Relaxed structures: NbCo4Ag

One point defect at a time was put into NbCo4Ag: Nb-on-Co antisite; Co-on-Ag antisite; H interstitial. The perfect cell has 24 atoms. Its lattice was held, and the atoms relaxed.

NbCo4Ag (F-43m), spin-polarized, relaxed in r2SCAN+rVV10:
{"group": "F-43m", "cell": {"a": 6.734}, "sites": [["Ag", "4d", 0.25, 0.25, 0.75], ["Co", "16e", 0.1255, 0.1255, 0.3745], ["Nb", "4a", 0, 0, 0]]}

A neutral Nb-on-Co antisite in NbCo4Ag (F-43m), 24-atom cell, spin-polarized, relaxed in r2SCAN:
{"group": "R3m", "cell": {"a": 9.557, "c": 11.705}, "sites": [["Ag", "3a", 0, 0, 0.2469], ["Ag", "9b", 0.1686, 0.3372, 0.5826], ["Co", "9b", 0.0049, 0.5025, 0.6272], ["Co", "9b", 0.0843, 0.1687, 0.7958], ["Co", "9b", 0.169, 0.0845, 0.4518], ["Co", "18c", 0.0008, 0.2501, 0.1264], ["Nb", "3a", 0, 0, 0.6233], ["Nb", "3a", 0, 0, 0], ["Nb", "9b", 0.0114, 0.5057, 0.9998]]}

A neutral Nb-on-Co antisite in NbCo4Ag (F-43m), 24-atom cell, spin-polarized, relaxed in PBEsol:
{"group": "R3m", "cell": {"a": 9.387, "c": 11.497}, "sites": [["Ag", "3a", 0, 0, 0.2471], ["Ag", "9b", 0.1696, 0.3392, 0.5824], ["Co", "9b", 0.0022, 0.5011, 0.6254], ["Co", "9b", 0.0858, 0.1715, 0.7913], ["Co", "9b", 0.1689, 0.0845, 0.4557], ["Co", "18c", 0.0001, 0.2491, 0.1262], ["Nb", "3a", 0, 0, 0.6257], ["Nb", "3a", 0, 0, 0.9992], ["Nb", "9b", 0.0157, 0.5079, 0.0023]]}

A neutral Nb-on-Co antisite in NbCo4Ag (F-43m), 24-atom cell, spin-polarized, relaxed in r2SCAN+rVV10:
{"group": "R3m", "cell": {"a": 9.523, "c": 11.663}, "sites": [["Ag", "3a", 0, 0, 0.247], ["Ag", "9b", 0.1686, 0.3372, 0.5826], ["Co", "9b", 0.0049, 0.5024, 0.627], ["Co", "9b", 0.0844, 0.1687, 0.7957], ["Co", "9b", 0.169, 0.0845, 0.4519], ["Co", "18c", 0.0006, 0.25, 0.1264], ["Nb", "3a", 0, 0, 0.0001], ["Nb", "3a", 0, 0, 0.6232], ["Nb", "9b", 0.0114, 0.5057, 0.9999]]}

A neutral Co-on-Ag antisite in NbCo4Ag (F-43m), 24-atom cell, spin-polarized, relaxed in r2SCAN:
{"group": "P-43m", "cell": {"a": 6.758}, "sites": [["Ag", "3d", 0, 0, 0.5], ["Co", "1b", 0.5, 0.5, 0.5], ["Co", "4e", 0.1251, 0.1251, 0.1251], ["Co", "12i", 0.1281, 0.3775, 0.3775], ["Nb", "4e", 0.2559, 0.2559, 0.7441]]}

A neutral Co-on-Ag antisite in NbCo4Ag (F-43m), 24-atom cell, spin-polarized, relaxed in PBEsol:
{"group": "P-43m", "cell": {"a": 6.638}, "sites": [["Ag", "3d", 0, 0, 0.5], ["Co", "1b", 0.5, 0.5, 0.5], ["Co", "4e", 0.1261, 0.1261, 0.1261], ["Co", "12i", 0.1307, 0.3776, 0.3776], ["Nb", "4e", 0.2582, 0.2582, 0.7418]]}

A neutral Co-on-Ag antisite in NbCo4Ag (F-43m), 24-atom cell, spin-polarized, relaxed in r2SCAN+rVV10:
{"group": "P-43m", "cell": {"a": 6.734}, "sites": [["Ag", "3d", 0, 0, 0.5], ["Co", "1b", 0.5, 0.5, 0.5], ["Co", "4e", 0.1251, 0.1251, 0.1251], ["Co", "12i", 0.1282, 0.3774, 0.3774], ["Nb", "4e", 0.2558, 0.2558, 0.7442]]}

A neutral H interstitial in NbCo4Ag (F-43m), 24-atom cell, spin-polarized, relaxed in r2SCAN:
{"group": "R3m", "cell": {"a": 9.557, "c": 11.705}, "sites": [["Ag", "3a", 0, 0, 0.7599], ["Ag", "9b", 0.1667, 0.3335, 0.0897], ["Co", "3a", 0, 0, 0.1278], ["Co", "9b", 0.0863, 0.1725, 0.2924], ["Co", "9b", 0.1678, 0.3355, 0.4622], ["Co", "9b", 0.1684, 0.0842, 0.9641], ["Co", "18c", 0.0025, 0.2513, 0.6301], ["H", "3a", 0, 0, 0.3621], ["Nb", "3a", 0, 0, 0.5198], ["Nb", "9b", 0.0012, 0.5006, 0.5081]]}

A neutral H interstitial in NbCo4Ag (F-43m), 24-atom cell, spin-polarized, relaxed in PBEsol:
{"group": "R3m", "cell": {"a": 9.387, "c": 11.497}, "sites": [["Ag", "3a", 0, 0, 0.7601], ["Ag", "9b", 0.168, 0.336, 0.0884], ["Co", "3a", 0, 0, 0.1293], ["Co", "9b", 0.0005, 0.5003, 0.1317], ["Co", "9b", 0.087, 0.1741, 0.2917], ["Co", "9b", 0.1671, 0.0836, 0.9646], ["Co", "18c", 0.0003, 0.2493, 0.6322], ["H", "3a", 0, 0, 0.3542], ["Nb", "3a", 0, 0, 0.5173], ["Nb", "9b", 0.167, 0.3341, 0.8388]]}

A neutral H interstitial in NbCo4Ag (F-43m), 24-atom cell, spin-polarized, relaxed in r2SCAN+rVV10:
{"group": "R3m", "cell": {"a": 9.523, "c": 11.663}, "sites": [["Ag", "3a", 0, 0, 0.7599], ["Ag", "9b", 0.1669, 0.3338, 0.0896], ["Co", "3a", 0, 0, 0.128], ["Co", "9b", 0.0864, 0.1728, 0.2923], ["Co", "9b", 0.1676, 0.3351, 0.4624], ["Co", "9b", 0.1682, 0.0841, 0.9641], ["Co", "18c", 0.0023, 0.2511, 0.6304], ["H", "3a", 0, 0, 0.3612], ["Nb", "3a", 0, 0, 0.5194], ["Nb", "9b", 0.001, 0.5005, 0.5079]]}
